Relaxed structures: VRu3

In VRu3, every V atom was replaced by Ti or Ta. Each began in the structure of VRu3, and the atoms and the lattice relaxed within its symmetry.

VRu3 (Pm-3m), relaxed in PBEsol+SOC (our DFT code):
{"group": "Pm-3m", "cell": {"a": 3.758}, "sites": [["Ru", "3c", 0, 0.5, 0.5], ["V", "1a", 0, 0, 0]]}

VRu3 (Pm-3m), relaxed in MS-PBEl (VASP):
{"group": "Pm-3m", "cell": {"a": 3.775}, "sites": [["Ru", "3c", 0, 0.5, 0.5], ["V", "1a", 0, 0, 0]]}

VRu3 (Pm-3m), relaxed in r2SCAN+SOC (our DFT code):
{"group": "Pm-3m", "cell": {"a": 3.775}, "sites": [["Ru", "3c", 0, 0.5, 0.5], ["V", "1a", 0, 0, 0]]}

VRu3 (Pm-3m), relaxed in HISS (our DFT code):
{"group": "Pm-3m", "cell": {"a": 3.734}, "sites": [["Ru", "3c", 0, 0.5, 0.5], ["V", "1a", 0, 0, 0]]}

VRu3 (Pm-3m), relaxed in optB88-vdW (SIESTA):
{"group": "Pm-3m", "cell": {"a": 3.814}, "sites": [["Ru", "3c", 0, 0.5, 0.5], ["V", "1a", 0, 0, 0]]}

TiRu3 (Pm-3m), relaxed in r2SCAN (our DFT code):
{"group": "Pm-3m", "cell": {"a": 3.825}, "sites": [["Ru", "3c", 0, 0.5, 0.5], ["Ti", "1a", 0, 0, 0]]}

TiRu3 (Pm-3m), relaxed in PBEsol (GPAW):
{"group": "Pm-3m", "cell": {"a": 3.804}, "sites": [["Ru", "3c", 0, 0.5, 0.5], ["Ti", "1a", 0, 0, 0]]}

TiRu3 (Pm-3m), relaxed in PBEsol+SOC (our DFT code):
{"group": "Pm-3m", "cell": {"a": 3.805}, "sites": [["Ru", "3c", 0, 0.5, 0.5], ["Ti", "1a", 0, 0, 0]]}

TiRu3 (Pm-3m), relaxed in MS-PBEl (VASP):
{"group": "Pm-3m", "cell": {"a": 3.828}, "sites": [["Ru", "3c", 0, 0.5, 0.5], ["Ti", "1a", 0, 0, 0]]}

TiRu3 (Pm-3m), relaxed in r2SCAN+SOC (our DFT code):
{"group": "Pm-3m", "cell": {"a": 3.826}, "sites": [["Ru", "3c", 0, 0.5, 0.5], ["Ti", "1a", 0, 0, 0]]}

TiRu3 (Pm-3m), relaxed in HSE06 (our DFT code):
{"group": "Pm-3m", "cell": {"a": 3.804}, "sites": [["Ru", "3c", 0, 0.5, 0.5], ["Ti", "1a", 0, 0, 0]]}

TiRu3 (Pm-3m), relaxed in HISS (our DFT code):
{"group": "Pm-3m", "cell": {"a": 3.79}, "sites": [["Ru", "3c", 0, 0.5, 0.5], ["Ti", "1a", 0, 0, 0]]}

TaRu3 (Pm-3m), relaxed in r2SCAN (our DFT code):
{"group": "Pm-3m", "cell": {"a": 3.872}, "sites": [["Ru", "3c", 0, 0.5, 0.5], ["Ta", "1a", 0, 0, 0]]}

TaRu3 (Pm-3m), relaxed in PBEsol+SOC (our DFT code):
{"group": "Pm-3m", "cell": {"a": 3.854}, "sites": [["Ru", "3c", 0, 0.5, 0.5], ["Ta", "1a", 0, 0, 0]]}

TaRu3 (Pm-3m), relaxed in MS-PBEl (VASP):
{"group": "Pm-3m", "cell": {"a": 3.867}, "sites": [["Ru", "3c", 0, 0.5, 0.5], ["Ta", "1a", 0, 0, 0]]}

TaRu3 (Pm-3m), relaxed in r2SCAN+SOC (our DFT code):
{"group": "Pm-3m", "cell": {"a": 3.872}, "sites": [["Ru", "3c", 0, 0.5, 0.5], ["Ta", "1a", 0, 0, 0]]}

TaRu3 (Pm-3m), relaxed in HSE06 (our DFT code):
{"group": "Pm-3m", "cell": {"a": 3.853}, "sites": [["Ru", "3c", 0, 0.5, 0.5], ["Ta", "1a", 0, 0, 0]]}

TaRu3 (Pm-3m), relaxed in HISS (our DFT code):
{"group": "Pm-3m", "cell": {"a": 3.839}, "sites": [["Ru", "3c", 0, 0.5, 0.5], ["Ta", "1a", 0, 0, 0]]}

TaRu3 (Pm-3m), relaxed in optB88-vdW (SIESTA):
{"group": "Pm-3m", "cell": {"a": 3.906}, "sites": [["Ru", "3c", 0, 0.5, 0.5], ["Ta", "1a", 0, 0, 0]]}

TaRu3 (Pm-3m), held on the lattice of VRu3, relaxed in r2SCAN (our DFT code):
{"group": "Pm-3m", "cell": {"a": 3.775}, "sites": [["Ru", "3c", 0, 0.5, 0.5], ["Ta", "1a", 0, 0, 0]]}

TaRu3 (Pm-3m), held on the lattice of VRu3, relaxed in PBEsol (GPAW):
{"group": "Pm-3m", "cell": {"a": 3.758}, "sites": [["Ru", "3c", 0, 0.5, 0.5], ["Ta", "1a", 0, 0, 0]]}

TaRu3 (Pm-3m), held on the lattice of VRu3, relaxed in PBEsol+SOC (our DFT code):
{"group": "Pm-3m", "cell": {"a": 3.758}, "sites": [["Ru", "3c", 0, 0.5, 0.5], ["Ta", "1a", 0, 0, 0]]}

TaRu3 (Pm-3m), held on the lattice of VRu3, relaxed in MS-PBEl (VASP):
{"group": "Pm-3m", "cell": {"a": 3.775}, "sites": [["Ru", "3c", 0, 0.5, 0.5], ["Ta", "1a", 0, 0, 0]]}

TaRu3 (Pm-3m), held on the lattice of VRu3, relaxed in r2SCAN+SOC (our DFT code):
{"group": "Pm-3m", "cell": {"a": 3.775}, "sites": [["Ru", "3c", 0, 0.5, 0.5], ["Ta", "1a", 0, 0, 0]]}

TaRu3 (Pm-3m), held on the lattice of VRu3, relaxed in HSE06 (our DFT code):
{"group": "Pm-3m", "cell": {"a": 3.75}, "sites": [["Ru", "3c", 0, 0.5, 0.5], ["Ta", "1a", 0, 0, 0]]}

TaRu3 (Pm-3m), held on the lattice of VRu3, relaxed in HISS (our DFT code):
{"group": "Pm-3m", "cell": {"a": 3.734}, "sites": [["Ru", "3c", 0, 0.5, 0.5], ["Ta", "1a", 0, 0, 0]]}
